Relaxed structures: LaCuOS

In LaCuOS, one S atom in 8 was replaced by Sb or Te. All runs used one cell of 32 atoms, in which the atoms and the lattice relaxed.

Sb substituting for S in LaCuOS (P4/nmm), 1 in 8, relaxed in PBE (VASP):
{"group": "I4mm", "cell": {"a": 8.045, "c": 17.362}, "sites": [["Cu", "8d", 0, 0.247, 0.7492], ["Cu", "8d", 0, 0.2663, 0.2456], ["La", "2a", 0, 0, 0.0776], ["La", "2a", 0, 0, 0.5712], ["La", "4b", 0, 0.5, 0.0741], ["La", "8c", 0.2473, 0.2473, 0.9298], ["O", "8d", 0, 0.2483, 0.0034], ["O", "8d", 0, 0.2532, 0.5004], ["S", "2a", 0, 0, 0.8312], ["S", "4b", 0, 0.5, 0.3282], ["S", "8c", 0.2445, 0.2445, 0.6683], ["Sb", "2a", 0, 0, 0.3288]]}

Te substituting for S in LaCuOS (P4/nmm), 1 in 8, relaxed in PBE (VASP):
{"group": "I4mm", "cell": {"a": 8.058, "c": 17.29}, "sites": [["Cu", "8d", 0, 0.2449, 0.7498], ["Cu", "8d", 0, 0.2832, 0.243], ["La", "2a", 0, 0, 0.0776], ["La", "2a", 0, 0, 0.5724], ["La", "4b", 0, 0.5, 0.0734], ["La", "8c", 0.2474, 0.2474, 0.9293], ["O", "8d", 0, 0.248, 0.0032], ["O", "8d", 0, 0.2516, 0.5002], ["S", "2a", 0, 0, 0.832], ["S", "4b", 0, 0.5, 0.3339], ["S", "8c", 0.2457, 0.2457, 0.6692], ["Te", "2a", 0, 0, 0.3243]]}
